Relaxed structures: ScInSe2

Films of ScInSe2 with (11-20) faces were cut to different thicknesses. Each has the bulk's composition, and bare surfaces. Indices refer to the conventional cell of the ordered crystal (R3m). The in-plane lattice was held at the bulk's, and all atoms relaxed.

The (11-20) surface of ScInSe2 (R3m), 3.8 Å film, relaxed in HSE06:
8
Lattice="8.1208 -0.0014 0 -1.8698 6.4872 0 0 0 14.9123" pbc="T T F"
Se 6.14 1.011 6.371
Se 0.244 4.93 6.37
In 3.195 2.967 6.526
Sc 6.318 6.214 7.304
Sc 7.253 2.97 7.609
In 2.261 6.21 8.386
Se 1.179 1.687 8.542
Se 5.205 4.254 8.541

The (11-20) surface of ScInSe2 (R3m), 3.8 Å film, relaxed in PBEsol:
8
Lattice="7.9712 -0.0004 0 -1.8345 6.3648 0 0 0 14.9123" pbc="T T F"
Se 5.978 1.067 6.38
Se 0.292 4.762 6.38
In 3.135 2.913 6.583
Sc 6.203 6.097 7.194
Sc 7.12 2.914 7.718
In 2.218 6.096 8.329
Se 1.209 1.58 8.532
Se 5.06 4.249 8.532

The (11-20) surface of ScInSe2 (R3m), 3.8 Å film, relaxed in r2SCAN:
8
Lattice="8.0899 -0.0113 0 -1.8705 6.4899 0 0 0 14.9123" pbc="T T F"
Se 6.103 1.004 6.374
Se 0.25 4.93 6.374
In 3.179 2.962 6.55
Sc 6.287 6.207 7.297
Sc 7.222 2.962 7.615
In 2.244 6.207 8.362
Se 1.186 1.685 8.538
Se 5.168 4.249 8.538

The (11-20) surface of ScInSe2 (R3m), 5.7 Å film, relaxed in HSE06:
12
Lattice="8.1208 -0.0014 0 -1.8698 6.4872 0 0 0 16.8245" pbc="T T F"
Se 6.565 0.943 6.189
In 3.841 1.692 6.436
Se -0.3 5.769 6.378
Sc -0.913 3.323 6.762
Sc 7.983 0.048 8.412
Se 0.98 2.661 8.412
Se 5.266 3.956 8.412
In 1.643 5.518 8.412
Sc -0.913 3.323 10.063
In 3.841 1.692 10.388
Se -0.3 5.769 10.447
Se 6.565 0.943 10.636

The (11-20) surface of ScInSe2 (R3m), 5.7 Å film, relaxed in PBEsol:
12
Lattice="7.9712 -0.0004 0 -1.8345 6.3648 0 0 0 16.8245" pbc="T T F"
Se 6.425 0.899 6.2
Se -0.271 5.714 6.394
In 3.75 1.643 6.646
Sc -0.901 3.272 6.76
Sc 7.833 0.064 8.412
Se 0.977 2.603 8.412
Se 5.145 3.888 8.412
In 1.67 5.359 8.412
Sc -0.901 3.272 10.064
In 3.75 1.643 10.179
Se -0.271 5.714 10.43
Se 6.425 0.899 10.625

The (11-20) surface of ScInSe2 (R3m), 5.7 Å film, relaxed in r2SCAN:
12
Lattice="8.0899 -0.0113 0 -1.8705 6.4899 0 0 0 16.8245" pbc="T T F"
Se 6.525 0.924 6.201
Se -0.285 5.775 6.377
In 3.812 1.682 6.472
Sc -0.916 3.324 6.753
Sc 7.954 0.043 8.412
Se 0.976 2.671 8.412
Se 5.239 3.951 8.412
In 1.644 5.521 8.412
Sc -0.916 3.324 10.071
In 3.812 1.682 10.353
Se -0.285 5.775 10.448
Se 6.525 0.924 10.624

The (11-20) surface of ScInSe2 (R3m), 7.6 Å film, relaxed in HSE06:
16
Lattice="8.1208 -0.0014 0 -1.8698 6.4872 0 0 0 18.7368" pbc="T T F"
Se 6.491 1.06 6.126
Se -0.264 5.678 6.2
Sc -0.962 3.365 6.955
In 4.07 1.693 7.471
In 2.002 5.163 7.903
Sc 8.056 0.097 8.069
Se 0.821 2.629 8.633
Se 5.329 4.072 8.602
Se 6.264 0.828 10.135
Se -0.114 5.872 10.104
Sc 7.121 3.341 10.668
In 2.937 1.919 10.834
In 3.135 4.937 11.266
Sc -0.027 0.121 11.782
Se 0.671 2.434 12.537
Se 5.556 4.304 12.61

The (11-20) surface of ScInSe2 (R3m), 7.6 Å film, relaxed in PBEsol:
16
Lattice="7.9712 -0.0004 0 -1.8345 6.3648 0 0 0 18.7368" pbc="T T F"
Se 6.337 1.005 6.154
Se -0.215 5.615 6.246
Sc -0.944 3.305 6.965
In 3.934 1.654 7.501
In 2.034 5.067 7.974
Sc 7.901 0.098 8.085
Se 0.831 2.579 8.64
Se 5.199 3.991 8.612
Se 6.116 0.808 10.125
Se -0.086 5.761 10.096
Sc 6.984 3.28 10.652
In 2.952 1.885 10.763
In 3.017 4.837 11.236
Sc -0.027 0.122 11.771
Se 0.702 2.432 12.491
Se 5.42 4.188 12.583

The (11-20) surface of ScInSe2 (R3m), 7.6 Å film, relaxed in r2SCAN:
16
Lattice="8.0899 -0.0113 0 -1.8705 6.4899 0 0 0 18.7368" pbc="T T F"
Se 6.45 1.043 6.129
Se -0.259 5.689 6.199
Sc -0.963 3.368 6.935
In 4.075 1.661 7.54
In 1.972 5.174 7.932
Sc 8.025 0.091 8.062
Se 0.818 2.633 8.617
Se 5.301 4.068 8.589
Se 6.237 0.823 10.148
Se -0.118 5.878 10.119
Sc 7.09 3.336 10.675
In 2.908 1.93 10.805
In 3.139 4.906 11.197
Sc -0.028 0.124 11.802
Se 0.677 2.444 12.538
Se 5.515 4.288 12.608

The (11-20) surface of ScInSe2 (R3m), 9.6 Å film, relaxed in HSE06:
20
Lattice="8.1208 -0.0014 0 -1.8698 6.4872 0 0 0 20.6491" pbc="T T F"
Se 6.544 0.952 6.11
Se -0.202 5.717 6.314
In 3.843 1.825 6.404
Sc -0.885 3.306 6.808
Sc 8.02 0.04 8.213
In 1.899 5.418 8.259
Se 5.311 3.944 8.39
Se 0.934 2.623 8.464
Se 6.409 0.703 10.325
In 3.683 1.927 10.325
Sc 7.173 3.253 10.325
Se -0.268 5.86 10.325
Se 0.934 2.623 12.185
Se 5.311 3.944 12.259
Sc 8.02 0.04 12.436
In 1.899 5.418 12.39
Sc -0.885 3.306 13.841
In 3.843 1.825 14.245
Se -0.202 5.717 14.335
Se 6.544 0.952 14.539

The (11-20) surface of ScInSe2 (R3m), 9.6 Å film, relaxed in PBEsol:
20
Lattice="7.9712 -0.0004 0 -1.8345 6.3648 0 0 0 20.6491" pbc="T T F"
Se 6.416 0.913 6.151
Se -0.161 5.658 6.377
In 3.786 1.682 6.835
Sc -0.884 3.267 6.829
Sc 7.879 0.066 8.243
In 1.949 5.276 8.345
Se 5.178 3.9 8.426
Se 0.916 2.585 8.503
Se 6.22 0.675 10.325
In 3.523 1.912 10.325
Sc 7.002 3.209 10.325
Se -0.223 5.791 10.325
Se 0.916 2.585 12.146
Se 5.178 3.9 12.223
In 1.949 5.276 12.304
Sc 7.879 0.066 12.406
In 3.786 1.682 13.814
Sc -0.884 3.267 13.82
Se -0.161 5.658 14.272
Se 6.416 0.913 14.498

The (11-20) surface of ScInSe2 (R3m), 9.6 Å film, relaxed in r2SCAN:
20
Lattice="8.0899 -0.0113 0 -1.8705 6.4899 0 0 0 20.6491" pbc="T T F"
Se 6.498 0.928 6.127
Se -0.195 5.72 6.315
In 3.805 1.818 6.402
Sc -0.889 3.304 6.799
Sc 7.99 0.03 8.212
In 1.893 5.421 8.263
Se 5.281 3.933 8.391
Se 0.937 2.63 8.458
Se 6.378 0.696 10.325
In 3.675 1.939 10.325
Sc 7.149 3.246 10.325
Se -0.251 5.866 10.325
Se 0.937 2.63 12.191
Se 5.281 3.933 12.258
Sc 7.99 0.03 12.437
In 1.893 5.421 12.386
Sc -0.889 3.304 13.85
In 3.805 1.818 14.247
Se -0.195 5.72 14.334
Se 6.498 0.928 14.523
